Relaxed structures: Zr3C

In Zr3C, a fraction x of the Zr atoms was replaced by Hf. Every composition used one cell of 8 atoms with 6 of these sites, and the atoms and the lattice relaxed.

Zr3C (C2/m), relaxed in r2SCAN (our DFT code):
{"group": "C2/m", "cell": {"a": 5.665, "b": 10.095, "c": 3.35, "beta": 126.25}, "sites": [["C", "2d", 0, 0.5, 0.5], ["Zr", "2a", 0, 0, 0], ["Zr", "4g", 0, 0.3454, 0]]}

Zr3C (C2/m), relaxed in PBEsol (our DFT code):
{"group": "C2/m", "cell": {"a": 5.611, "b": 9.958, "c": 3.297, "beta": 125.98}, "sites": [["C", "2d", 0, 0.5, 0.5], ["Zr", "2a", 0, 0, 0], ["Zr", "4g", 0, 0.3441, 0]]}

Zr3C (C2/m), relaxed in vdW-DF3-opt2 (Quantum ESPRESSO):
{"group": "C2/m", "cell": {"a": 5.637, "b": 9.982, "c": 3.311, "beta": 125.97}, "sites": [["C", "2d", 0, 0.5, 0.5], ["Zr", "2a", 0, 0, 0], ["Zr", "4g", 0, 0.3435, 0]]}

Zr3C (C2/m), relaxed in r2SCAN+SOC (our DFT code):
{"group": "C2/m", "cell": {"a": 5.664, "b": 10.097, "c": 3.351, "beta": 126.26}, "sites": [["C", "2d", 0, 0.5, 0.5], ["Zr", "2a", 0, 0, 0], ["Zr", "4g", 0, 0.3455, 0]]}

Zr3C (C2/m), relaxed in HSE06 (our DFT code):
{"group": "C2/m", "cell": {"a": 5.647, "b": 10.073, "c": 3.349, "beta": 126.35}, "sites": [["C", "2d", 0, 0.5, 0.5], ["Zr", "2a", 0, 0, 0], ["Zr", "4g", 0, 0.3465, 0]]}

Zr3C (C2/m), relaxed in HISS (our DFT code):
{"group": "C2/m", "cell": {"a": 5.646, "b": 10.071, "c": 3.358, "beta": 126.48}, "sites": [["C", "2d", 0, 0.5, 0.5], ["Zr", "2a", 0, 0, 0], ["Zr", "4g", 0, 0.3467, 0]]}

HfZr2C (C2/c), relaxed in PBEsol (our DFT code):
{"group": "C2/c", "cell": {"a": 5.607, "b": 9.829, "c": 5.608, "beta": 108.61}, "sites": [["C", "4d", 0.25, 0.25, 0.5], ["Hf", "4e", 0, 0.0942, 0.25], ["Zr", "4e", 0, 0.2474, 0.75], ["Zr", "4e", 0, 0.409, 0.25]]}

HfZr2C (C2/c), relaxed in HSE06 (our DFT code):
{"group": "C2/c", "cell": {"a": 5.647, "b": 9.952, "c": 5.646, "beta": 107.67}, "sites": [["C", "4d", 0.25, 0.25, 0.5], ["Hf", "4e", 0, 0.096, 0.25], ["Zr", "4e", 0, 0.2479, 0.75], ["Zr", "4e", 0, 0.4062, 0.25]]}

Hf2ZrC (C2/m), relaxed in r2SCAN (our DFT code):
{"group": "C2/m", "cell": {"a": 5.663, "b": 9.781, "c": 3.285, "beta": 125.44}, "sites": [["C", "2d", 0, 0.5, 0.5], ["Hf", "4g", 0, 0.3419, 0], ["Zr", "2a", 0, 0, 0]]}

Hf2ZrC (C2/m), relaxed in PBEsol (our DFT code):
{"group": "C2/m", "cell": {"a": 5.606, "b": 9.699, "c": 3.244, "beta": 125.34}, "sites": [["C", "2d", 0, 0.5, 0.5], ["Hf", "4g", 0, 0.341, 0], ["Zr", "2a", 0, 0, 0]]}

Hf2ZrC (C2/m), relaxed in vdW-DF3-opt2 (Quantum ESPRESSO):
{"group": "C2/m", "cell": {"a": 5.626, "b": 9.703, "c": 3.249, "beta": 125.25}, "sites": [["C", "2d", 0, 0.5, 0.5], ["Hf", "4g", 0, 0.3404, 0], ["Zr", "2a", 0, 0, 0]]}

Hf2ZrC (C2/m), relaxed in r2SCAN+SOC (our DFT code):
{"group": "C2/m", "cell": {"a": 5.661, "b": 9.77, "c": 3.282, "beta": 125.42}, "sites": [["C", "2d", 0, 0.5, 0.5], ["Hf", "4g", 0, 0.3418, 0], ["Zr", "2a", 0, 0, 0]]}

Hf2ZrC (C2/m), relaxed in HSE06 (our DFT code):
{"group": "C2/m", "cell": {"a": 5.641, "b": 9.844, "c": 3.314, "beta": 125.95}, "sites": [["C", "2d", 0, 0.5, 0.5], ["Hf", "4g", 0, 0.3436, 0], ["Zr", "2a", 0, 0, 0]]}

Hf2ZrC (C2/m), relaxed in HISS (our DFT code):
{"group": "C2/m", "cell": {"a": 5.632, "b": 9.84, "c": 3.315, "beta": 126.03}, "sites": [["C", "2d", 0, 0.5, 0.5], ["Hf", "4g", 0, 0.344, 0], ["Zr", "2a", 0, 0, 0]]}

Hf5ZrC2 (C2/m), relaxed in PBEsol (our DFT code):
{"group": "C2/m", "cell": {"a": 5.574, "b": 9.715, "c": 5.573, "beta": 108.44}, "sites": [["C", "4i", 0.2479, 0, 0.7524], ["Hf", "2a", 0, 0, 0], ["Hf", "4g", 0, 0.3415, 0], ["Hf", "4h", 0, 0.1582, 0.5], ["Zr", "2d", 0, 0.5, 0.5]]}

Hf5ZrC2 (C2/m), relaxed in HSE06 (our DFT code):
{"group": "C2/m", "cell": {"a": 5.618, "b": 9.848, "c": 5.616, "beta": 107.56}, "sites": [["C", "4i", 0.2484, 0, 0.752], ["Hf", "2a", 0, 0, 0], ["Hf", "4g", 0, 0.3437, 0], ["Hf", "4h", 0, 0.1561, 0.5], ["Zr", "2d", 0, 0.5, 0.5]]}

Hf3C (Immm), relaxed in vdW-DF3-opt2 (Quantum ESPRESSO):
{"group": "Immm", "cell": {"a": 3.274, "b": 4.489, "c": 9.732}, "sites": [["C", "2d", 0, 0.5, 0], ["Hf", "2a", 0, 0, 0], ["Hf", "4i", 0, 0, 0.3416]]}

Hf3C (Immm), relaxed in r2SCAN+SOC (our DFT code):
{"group": "Immm", "cell": {"a": 3.309, "b": 4.493, "c": 9.807}, "sites": [["C", "2d", 0, 0.5, 0], ["Hf", "2a", 0, 0, 0], ["Hf", "4i", 0, 0, 0.3429]]}

Hf3C (Immm), relaxed in HISS (our DFT code):
{"group": "Immm", "cell": {"a": 3.32, "b": 4.48, "c": 9.85}, "sites": [["C", "2d", 0, 0.5, 0], ["Hf", "2a", 0, 0, 0], ["Hf", "4i", 0, 0, 0.3444]]}
